Relaxed structures: In2SbBi

In In2SbBi, one Bi atom in 8 was replaced by Ge, Sn or Te. All runs used one cell of 32 atoms, in which the atoms and the lattice relaxed.

In2SbBi (P4mm), relaxed in PBE+D3(BJ) (VASP):
{"group": "P4mm", "cell": {"a": 4.876, "c": 4.804}, "sites": [["Bi", "1b", 0.5, 0.5, 0.6047], ["In", "2c", 0, 0.5, 0.0046], ["Sb", "1a", 0, 0, 0.3862]]}

Ge substituting for Bi in In2SbBi (P4mm), 1 in 8, relaxed in PBE+D3(BJ) (VASP):
{"group": "I4mm", "cell": {"a": 9.735, "c": 18.947}, "sites": [["Bi", "2a", 0, 0, 0.0984], ["Bi", "2a", 0, 0, 0.6011], ["Bi", "2a", 0, 0, 0.8465], ["Bi", "4b", 0, 0.5, 0.0999], ["Bi", "4b", 0, 0.5, 0.3493], ["Ge", "2a", 0, 0, 0.3524], ["In", "8d", 0, 0.2365, 0.256], ["In", "8d", 0, 0.2475, 0.4985], ["In", "8d", 0, 0.251, 0.9962], ["In", "8d", 0, 0.2531, 0.7468], ["Sb", "8c", 0.2463, 0.2463, 0.1529], ["Sb", "8c", 0.2463, 0.2463, 0.4003]]}

Sn substituting for Bi in In2SbBi (P4mm), 1 in 8, relaxed in PBE+D3(BJ) (VASP):
{"group": "I4mm", "cell": {"a": 9.778, "c": 18.919}, "sites": [["Bi", "2a", 0, 0, 0.0989], ["Bi", "2a", 0, 0, 0.6014], ["Bi", "2a", 0, 0, 0.8473], ["Bi", "4b", 0, 0.5, 0.1002], ["Bi", "4b", 0, 0.5, 0.3493], ["In", "8d", 0, 0.2418, 0.2517], ["In", "8d", 0, 0.2493, 0.4992], ["In", "8d", 0, 0.2511, 0.9971], ["In", "8d", 0, 0.2522, 0.748], ["Sb", "8c", 0.2473, 0.2473, 0.4008], ["Sb", "8c", 0.2497, 0.2497, 0.1517], ["Sn", "2a", 0, 0, 0.3602]]}

Te substituting for Bi in In2SbBi (P4mm), 1 in 8, relaxed in PBE+D3(BJ) (VASP):
{"group": "I4mm", "cell": {"a": 9.786, "c": 19.134}, "sites": [["Bi", "2a", 0, 0, 0.0997], ["Bi", "2a", 0, 0, 0.5986], ["Bi", "2a", 0, 0, 0.8513], ["Bi", "4b", 0, 0.5, 0.0986], ["Bi", "4b", 0, 0.5, 0.3499], ["In", "8d", 0, 0.2472, 0.7502], ["In", "8d", 0, 0.249, 0.4982], ["In", "8d", 0, 0.2493, 0.0002], ["In", "8d", 0, 0.2588, 0.247], ["Sb", "8c", 0.2482, 0.2482, 0.905], ["Sb", "8c", 0.2495, 0.2495, 0.1543], ["Te", "2a", 0, 0, 0.3341]]}
